Relaxed structures: ScRhTe

In ScRhTe, one Rh atom in 8 was replaced by Ni, Ir or Pt. All runs used one cell of 24 atoms, in which the atoms and the lattice relaxed.

ScRhTe (F-43m), relaxed in HISS (our DFT code):
{"group": "F-43m", "cell": {"a": 6.242}, "sites": [["Rh", "4d", 0.25, 0.25, 0.75], ["Sc", "4a", 0, 0, 0], ["Te", "4b", 0, 0, 0.5]]}

Ni substituting for Rh in ScRhTe (F-43m), 1 in 8, relaxed in r2SCAN (our DFT code):
{"group": "F-43m", "cell": {"a": 12.523}, "sites": [["Ni", "4d", 0.25, 0.25, 0.75], ["Rh", "4c", 0.25, 0.25, 0.25], ["Rh", "24f", 0, 0, 0.2501], ["Sc", "16e", 0.1246, 0.1246, 0.6246], ["Sc", "16e", 0.1249, 0.1249, 0.1249], ["Te", "16e", 0.1254, 0.1254, 0.3746], ["Te", "16e", 0.1278, 0.1278, 0.8722]]}

Ni substituting for Rh in ScRhTe (F-43m), 1 in 8, relaxed in PBEsol (our DFT code):
{"group": "F-43m", "cell": {"a": 12.427}, "sites": [["Ni", "4d", 0.25, 0.25, 0.75], ["Rh", "4c", 0.25, 0.25, 0.25], ["Rh", "24f", 0, 0, 0.25], ["Sc", "16e", 0.1249, 0.1249, 0.1249], ["Sc", "16e", 0.125, 0.125, 0.625], ["Te", "16e", 0.1253, 0.1253, 0.3747], ["Te", "16e", 0.1275, 0.1275, 0.8725]]}

Ni substituting for Rh in ScRhTe (F-43m), 1 in 8, relaxed in r2SCAN+rVV10 (our DFT code):
{"group": "F-43m", "cell": {"a": 12.474}, "sites": [["Ni", "4d", 0.25, 0.25, 0.75], ["Rh", "4c", 0.25, 0.25, 0.25], ["Rh", "24f", 0, 0, 0.2499], ["Sc", "16e", 0.1247, 0.1247, 0.6247], ["Sc", "16e", 0.1249, 0.1249, 0.1249], ["Te", "16e", 0.1254, 0.1254, 0.3746], ["Te", "16e", 0.1279, 0.1279, 0.8721]]}

Ir substituting for Rh in ScRhTe (F-43m), 1 in 8, relaxed in r2SCAN (our DFT code):
{"group": "F-43m", "cell": {"a": 12.558}, "sites": [["Ir", "4d", 0.25, 0.25, 0.75], ["Rh", "4c", 0.25, 0.25, 0.25], ["Rh", "24f", 0, 0, 0.2491], ["Sc", "16e", 0.1247, 0.1247, 0.6247], ["Sc", "16e", 0.1251, 0.1251, 0.1251], ["Te", "16e", 0.1248, 0.1248, 0.8752], ["Te", "16e", 0.1249, 0.1249, 0.3751]]}

Ir substituting for Rh in ScRhTe (F-43m), 1 in 8, relaxed in PBEsol (our DFT code):
{"group": "F-43m", "cell": {"a": 12.465}, "sites": [["Ir", "4d", 0.25, 0.25, 0.75], ["Rh", "4c", 0.25, 0.25, 0.25], ["Rh", "24f", 0, 0, 0.2493], ["Sc", "16e", 0.1247, 0.1247, 0.6247], ["Sc", "16e", 0.1252, 0.1252, 0.1252], ["Te", "16e", 0.1247, 0.1247, 0.8753], ["Te", "16e", 0.125, 0.125, 0.375]]}

Ir substituting for Rh in ScRhTe (F-43m), 1 in 8, relaxed in r2SCAN+rVV10 (our DFT code):
{"group": "F-43m", "cell": {"a": 12.514}, "sites": [["Ir", "4d", 0.25, 0.25, 0.75], ["Rh", "4c", 0.25, 0.25, 0.25], ["Rh", "24f", 0, 0, 0.2492], ["Sc", "16e", 0.1247, 0.1247, 0.6247], ["Sc", "16e", 0.1251, 0.1251, 0.1251], ["Te", "16e", 0.1248, 0.1248, 0.8752], ["Te", "16e", 0.125, 0.125, 0.375]]}

Ir substituting for Rh in ScRhTe (F-43m), 1 in 8, relaxed in HISS (our DFT code):
{"group": "F-43m", "cell": {"a": 12.49}, "sites": [["Ir", "4d", 0.25, 0.25, 0.75], ["Rh", "4c", 0.25, 0.25, 0.25], ["Rh", "24f", 0, 0, 0.249], ["Sc", "16e", 0.1246, 0.1246, 0.6246], ["Sc", "16e", 0.1251, 0.1251, 0.1251], ["Te", "16e", 0.125, 0.125, 0.375], ["Te", "16e", 0.1251, 0.1251, 0.8749]]}

Ir substituting for Rh in ScRhTe (F-43m), 1 in 8, relaxed in HSE06 (our DFT code):
{"group": "F-43m", "cell": {"a": 12.514}, "sites": [["Ir", "4d", 0.25, 0.25, 0.75], ["Rh", "4c", 0.25, 0.25, 0.25], ["Rh", "24f", 0, 0, 0.2491], ["Sc", "16e", 0.1246, 0.1246, 0.6246], ["Sc", "16e", 0.1251, 0.1251, 0.1251], ["Te", "16e", 0.1249, 0.1249, 0.8751], ["Te", "16e", 0.125, 0.125, 0.375]]}

Pt substituting for Rh in ScRhTe (F-43m), 1 in 8, relaxed in r2SCAN (our DFT code):
{"group": "F-43m", "cell": {"a": 12.605}, "sites": [["Pt", "4d", 0.25, 0.25, 0.75], ["Rh", "4c", 0.25, 0.25, 0.25], ["Rh", "24f", 0, 0, 0.2512], ["Sc", "16e", 0.1245, 0.1245, 0.6245], ["Sc", "16e", 0.1257, 0.1257, 0.1257], ["Te", "16e", 0.1215, 0.1215, 0.8785], ["Te", "16e", 0.125, 0.125, 0.375]]}

Pt substituting for Rh in ScRhTe (F-43m), 1 in 8, relaxed in PBEsol (our DFT code):
{"group": "F-43m", "cell": {"a": 12.511}, "sites": [["Pt", "4d", 0.25, 0.25, 0.75], ["Rh", "4c", 0.25, 0.25, 0.25], ["Rh", "24f", 0, 0, 0.2509], ["Sc", "16e", 0.1241, 0.1241, 0.6241], ["Sc", "16e", 0.1257, 0.1257, 0.1257], ["Te", "16e", 0.1221, 0.1221, 0.8779], ["Te", "16e", 0.1251, 0.1251, 0.3749]]}

Pt substituting for Rh in ScRhTe (F-43m), 1 in 8, relaxed in AM05 (Quantum ESPRESSO):
{"group": "F-43m", "cell": {"a": 12.534}, "sites": [["Pt", "4d", 0.25, 0.25, 0.75], ["Rh", "4c", 0.25, 0.25, 0.25], ["Rh", "24f", 0, 0, 0.251], ["Sc", "16e", 0.1241, 0.1241, 0.6241], ["Sc", "16e", 0.1257, 0.1257, 0.1257], ["Te", "16e", 0.1221, 0.1221, 0.8779], ["Te", "16e", 0.1251, 0.1251, 0.3749]]}

Pt substituting for Rh in ScRhTe (F-43m), 1 in 8, relaxed in r2SCAN+rVV10 (our DFT code):
{"group": "F-43m", "cell": {"a": 12.56}, "sites": [["Pt", "4d", 0.25, 0.25, 0.75], ["Rh", "4c", 0.25, 0.25, 0.25], ["Rh", "24f", 0, 0, 0.2512], ["Sc", "16e", 0.1246, 0.1246, 0.6246], ["Sc", "16e", 0.1257, 0.1257, 0.1257], ["Te", "16e", 0.1216, 0.1216, 0.8784], ["Te", "16e", 0.125, 0.125, 0.375]]}
